Crystal record: Fe4CoPd3 (P4/mmm)

Fe4CoPd3 was derived from Fe4CoNi3 (P4/mmm; itself made from NiFe by substitution) by replacing Ni by Pd.

How was it computed?
We optimised the atoms and lattice with plane-wave PBEsol, keeping the symmetry. For comparison we relaxed it with the hybrid HSE06 and the machine-learned potential PET-OMat-S.

Computing times, on virtual CPUs of a shared Intel Xeon server
Method | k-points | One run
PBEsol | 16×16×3 | 3.1 min on 1 CPU
r2SCAN | 16×16×3 | 4.5 min on 1 CPU
HSE06 | 13×13×3 | 1.9 min on 16 CPUs
PET-OMat-S | n/a | under 1 s on 1 CPU
PBEsol+DMFT (w2dynamics) | 16×16×4 | not given
One run is the wall time to compute the 8-atom cell from scratch, at fixed geometry with those k-points, plus any analysis of its bands, orbitals and charges, which differs between methods. DMFT's k-points and times are for primitive cells, which can have fewer atoms, and one run covers its bands and all the iterations of its loop.

HSE06 tends to make a metal's bands too wide and its moments too large, so a GGA is often nearer to measurement. The density of states is a broadened average over interpolated bands, and can be 20% or more from the value at the Fermi level itself. Bulk Fe4CoPd3 was computed with parallel spins. At its relaxed geometry under PBEsol, the lower of two antiparallel starts ends within 15 meV per magnetic atom, so the true order is left open.

Where are the atoms?
The crystal is tetragonal (P4/mmm). Its primitive cell in JSON:
{"lattice_angstrom": [[2.6801, 0.0, 0.0], [0.0, 2.6801, 0.0], [0.0, 0.0, 14.101]], "species": ["Fe", "Fe", "Fe", "Fe", "Co", "Pd", "Pd", "Pd"], "fractional": [[0.0, 0.0, 0.6069], [0.0, 0.0, 0.8693], [0.0, 0.0, 0.1307], [0.0, 0.0, 0.3931], [0.5, 0.5, 0.5], [0.5, 0.5, 0.7378], [0.5, 0.5, 0.0], [0.5, 0.5, 0.2622]]}

What is known of its stability?
At 0 K, PET-OMat-S finds no imaginary vibration at the zone centre.

What does the calculation predict?
Property | PBEsol | HSE06 | PET-OMat-S
Formation energy (eV/atom) | −0.010 | −0.356 | −0.041
Spin moment per atom (μB) | 1.77 | 2.06 | n/a
Volume per atom (Å³) | 12.66 | 13.82 | 13.24
Bulk modulus (GPa) | n/a | n/a | 155
Density of states at E_F (states/eV per atom) | 0.77 | 0.29 | n/a

It has no band gap in PBEsol, and the states at the Fermi level are mainly Fe d. It has none in HSE06 either. Dynamical mean-field theory (PBEsol+DMFT in w2dynamics; U = 7.3 eV and J = 0.88 eV on Co d; U = 6.6 eV and J = 0.82 eV on Fe d; U = 5.1 eV and J = 0.7 eV on Pd d) describes the paramagnet at 600 K. Such results depend on U and J. The paramagnet is a bad metal, in which d electrons of Fe scatter too strongly to form quasiparticles, so it has no mass enhancement. It has unscreened d moments of up to 2.7 μB.